Hf3Ti3N4 (R32)

The starting structure is that of Ti3N2 (R-3c), with half of the Ti replaced by Hf in one ordered arrangement.

Method
r2SCAN: meta-GGA DFT (VASP), gave the structure
PET-OMat-S: machine-learned potential, relaxed for itself

Computing times, on virtual CPUs of a shared AMD EPYC server
Method | k-points | One run
r2SCAN (VASP) | 7×7×7 | not given
r2SCAN (GPAW) | 7×7×7 | 5.8 min on 8 CPUs
revTPSS (VASP) | 7×7×7 | not given
PET-OMat-S | n/a | under 1 s on 1 CPU
One run is the wall time to compute the 10-atom cell from scratch, at fixed geometry with those k-points, plus any analysis of its bands, orbitals and charges, which differs between methods.

The density of states is a broadened average over interpolated bands, and can be 20% or more from the value at the Fermi level itself.

Structure
The crystal is trigonal (R32). Its primitive cell in JSON:
{"lattice_angstrom": [[2.6936, 1.5552, 4.9746], [-2.6936, 1.5552, 4.9746], [0.0, -3.1103, 4.9746]], "species": ["N", "N", "N", "N", "Ti", "Ti", "Ti", "Hf", "Hf", "Hf"], "fractional": [[0.9067, 0.9067, 0.9067], [0.0933, 0.0933, 0.0933], [0.4147, 0.4147, 0.4147], [0.5853, 0.5853, 0.5853], [0.5, 0.8231, 0.1769], [0.8231, 0.1769, 0.5], [0.1769, 0.5, 0.8231], [0.3264, 0.0, 0.6736], [0.6736, 0.3264, 0.0], [0.0, 0.6736, 0.3264]]}

Stability
At 0 K, PET-OMat-S finds no imaginary vibration in a supercell of 80 atoms.

Properties
Formation energy (eV/atom): r2SCAN gives −1.599, PET-OMat-S gives −1.458
Volume per atom (Å³): r2SCAN gives 12.50, PET-OMat-S gives 12.66
Bulk modulus (GPa): PET-OMat-S gives 209
Density of states at E_F (states/eV per atom): r2SCAN gives 0.39

It has no band gap in r2SCAN, and the states at the Fermi level are mainly Ti d and Hf d.